Relaxed structures: WMoO6

One point defect at a time was put into WMoO6: O vacancy (next to 1 W); W vacancy; Mo-on-W antisite. The perfect cell has 32 atoms. Its lattice was held, and the atoms relaxed.

A neutral O vacancy (next to 1 W) in WMoO6 (P4cc), 32-atom cell, spin-polarized, relaxed in PBEsol (GPAW) (doubtful):
{"group": "I4", "cell": {"a": 7.337, "c": 15.961}, "sites": [["Mo", "4b", 0, 0.5, 0.1387], ["Mo", "4b", 0, 0.5, 0.3914], ["O", "2a", 0, 0, 0.2402], ["O", "2a", 0, 0, 0.7532], ["O", "2a", 0, 0, 0.9961], ["O", "4b", 0, 0.5, 0.2472], ["O", "4b", 0, 0.5, 0.4992], ["O", "8c", 0.046, 0.2508, 0.123], ["O", "8c", 0.046, 0.2453, 0.6191], ["O", "8c", 0.0462, 0.7546, 0.3755], ["O", "8c", 0.0489, 0.7491, 0.8767], ["W", "2a", 0, 0, 0.1112], ["W", "2a", 0, 0, 0.3489], ["W", "2a", 0, 0, 0.644], ["W", "2a", 0, 0, 0.8792]]}

A neutral W vacancy in WMoO6 (P4cc), 32-atom cell, spin-polarized, relaxed in PBEsol (GPAW):
{"group": "I4", "cell": {"a": 7.337, "c": 15.961}, "sites": [["Mo", "4b", 0, 0.5, 0.1452], ["Mo", "4b", 0, 0.5, 0.3954], ["O", "2a", 0, 0, 0.0021], ["O", "2a", 0, 0, 0.2485], ["O", "2a", 0, 0, 0.4978], ["O", "2a", 0, 0, 0.7495], ["O", "4b", 0, 0.5, 0.0022], ["O", "4b", 0, 0.5, 0.2532], ["O", "8c", 0.0362, 0.249, 0.6268], ["O", "8c", 0.0375, 0.2567, 0.1139], ["O", "8c", 0.0484, 0.7474, 0.375], ["O", "8c", 0.0506, 0.7515, 0.8797], ["W", "2a", 0, 0, 0.3549], ["W", "2a", 0, 0, 0.6062], ["W", "2a", 0, 0, 0.8588]]}

A neutral Mo-on-W antisite in WMoO6 (P4cc), 32-atom cell, relaxed in PBEsol (GPAW):
{"group": "I4", "cell": {"a": 7.337, "c": 15.961}, "sites": [["Mo", "2a", 0, 0, 0.1057], ["Mo", "4b", 0, 0.5, 0.1449], ["Mo", "4b", 0, 0.5, 0.395], ["O", "2a", 0, 0, 0.2479], ["O", "2a", 0, 0, 0.4972], ["O", "2a", 0, 0, 0.7467], ["O", "2a", 0, 0, 0.9982], ["O", "4b", 0, 0.5, 0.0016], ["O", "4b", 0, 0.5, 0.2515], ["O", "8c", 0.047, 0.2502, 0.1247], ["O", "8c", 0.048, 0.2508, 0.6249], ["O", "8c", 0.0482, 0.7488, 0.3752], ["O", "8c", 0.0483, 0.7497, 0.8752], ["W", "2a", 0, 0, 0.3566], ["W", "2a", 0, 0, 0.6063], ["W", "2a", 0, 0, 0.8558]]}
